Relaxed structures: PdGaO2

The amount of Si in PdGaO2 was varied, by putting it in place of one Ga atom in cells of 32 and 16 atoms. In each cell the atoms and the lattice relaxed.

Si substituting for Ga in PdGaO2 (P63/mmc), 12.5% Si, relaxed in r2SCAN (VASP):
{"group": "P-3m1", "cell": {"a": 5.833, "c": 12.161}, "sites": [["Ga", "1b", 0, 0, 0.5], ["Ga", "3e", 0, 0.5, 0], ["Ga", "3f", 0, 0.5, 0.5], ["O", "2d", "1/3", "2/3", 0.5843], ["O", "2d", "1/3", "2/3", 0.9208], ["O", "6i", 0.1525, 0.305, 0.0794], ["O", "6i", 0.1669, 0.3339, 0.4158], ["Pd", "2d", "1/3", "2/3", 0.7503], ["Pd", "6i", 0.1634, 0.3268, 0.2498], ["Si", "1a", 0, 0, 0]]}

Si substituting for Ga in PdGaO2 (P63/mmc), 12.5% Si, relaxed in PBEsol (VASP):
{"group": "P-3m1", "cell": {"a": 5.82, "c": 12.094}, "sites": [["Ga", "1b", 0, 0, 0.5], ["Ga", "3e", 0, 0.5, 0], ["Ga", "3f", 0, 0.5, 0.5], ["O", "2d", "1/3", "2/3", 0.5852], ["O", "2d", "1/3", "2/3", 0.9199], ["O", "6i", 0.1528, 0.3056, 0.0803], ["O", "6i", 0.1669, 0.3339, 0.4149], ["Pd", "2d", "1/3", "2/3", 0.7505], ["Pd", "6i", 0.1633, 0.3265, 0.2496], ["Si", "1a", 0, 0, 0]]}

Si substituting for Ga in PdGaO2 (P63/mmc), 25% Si, relaxed in r2SCAN (VASP):
16
Lattice="2.8992 0 0 -1.4496 2.5107 0 0 0 24.5872" pbc="T T T"
Si 0 0 0
O 0 1.674 0.854
Pd 0 1.674 3.121
O 0 1.674 5.146
Ga 0 0 6.189
O 1.45 0.837 7.208
Pd 1.45 0.837 9.241
O 1.45 0.837 11.262
Ga 0 0 12.294
O 0 1.674 13.325
Pd 0 1.674 15.347
O 0 1.674 17.379
Ga 0 0 18.398
O 1.45 0.837 19.441
Pd 1.45 0.837 21.467
O 1.45 0.837 23.733

Si substituting for Ga in PdGaO2 (P63/mmc), 25% Si, relaxed in PBEsol (VASP):
16
Lattice="2.8965 0 0 -1.4482 2.5084 0 0 0 24.375" pbc="T T T"
Si 0 0 0
O 0 1.672 0.866
Pd 0 1.672 3.063
O 0 1.672 5.069
Ga 0 0 6.117
O 1.448 0.836 7.138
Pd 1.448 0.836 9.151
O 1.448 0.836 11.154
Ga 0 0 12.188
O 0 1.672 13.221
Pd 0 1.672 15.224
O 0 1.672 17.237
Ga 0 0 18.258
O 1.448 0.836 19.306
Pd 1.448 0.836 21.312
O 1.448 0.836 23.509
